Relaxed structures: Nb2Si3C5

In Nb2Si3C5, every Nb atom was replaced by Zr or Ta. Each began in the structure of Nb2Si3C5, and the atoms and the lattice relaxed within its symmetry.

Nb2Si3C5 (R3m), unstable to distortion according to a learned potential, relaxed in PBE (VASP):
{"group": "R3m", "cell": {"a": 3.195, "c": 40.737}, "sites": [["C", "3a", 0, 0, 0.0013], ["C", "3a", 0, 0, 0.1361], ["C", "3a", 0, 0, 0.4084], ["C", "3a", 0, 0, 0.5925], ["C", "3a", 0, 0, 0.8645], ["Nb", "3a", 0, 0, 0.0519], ["Nb", "3a", 0, 0, 0.6457], ["Si", "3a", 0, 0, 0.1832], ["Si", "3a", 0, 0, 0.4545], ["Si", "3a", 0, 0, 0.9118]]}

Zr2Si3C5 (R3m), unstable to distortion according to a learned potential, relaxed in PBE (VASP):
{"group": "R3m", "cell": {"a": 3.282, "c": 41.245}, "sites": [["C", "3a", 0, 0, 0.1364], ["C", "3a", 0, 0, 0.4095], ["C", "3a", 0, 0, 0.5897], ["C", "3a", 0, 0, 0.8636], ["C", "3a", 0, 0, 0.9991], ["Si", "3a", 0, 0, 0.0897], ["Si", "3a", 0, 0, 0.5446], ["Si", "3a", 0, 0, 0.8171], ["Zr", "3a", 0, 0, 0.3546], ["Zr", "3a", 0, 0, 0.9456]]}

Ta2Si3C5 (R3m), relaxed in PBE (VASP):
{"group": "R3m", "cell": {"a": 3.205, "c": 40.609}, "sites": [["C", "3a", 0, 0, 0.0007], ["C", "3a", 0, 0, 0.136], ["C", "3a", 0, 0, 0.4081], ["C", "3a", 0, 0, 0.5929], ["C", "3a", 0, 0, 0.8646], ["Si", "3a", 0, 0, 0.1833], ["Si", "3a", 0, 0, 0.4545], ["Si", "3a", 0, 0, 0.912], ["Ta", "3a", 0, 0, 0.0517], ["Ta", "3a", 0, 0, 0.6462]]}
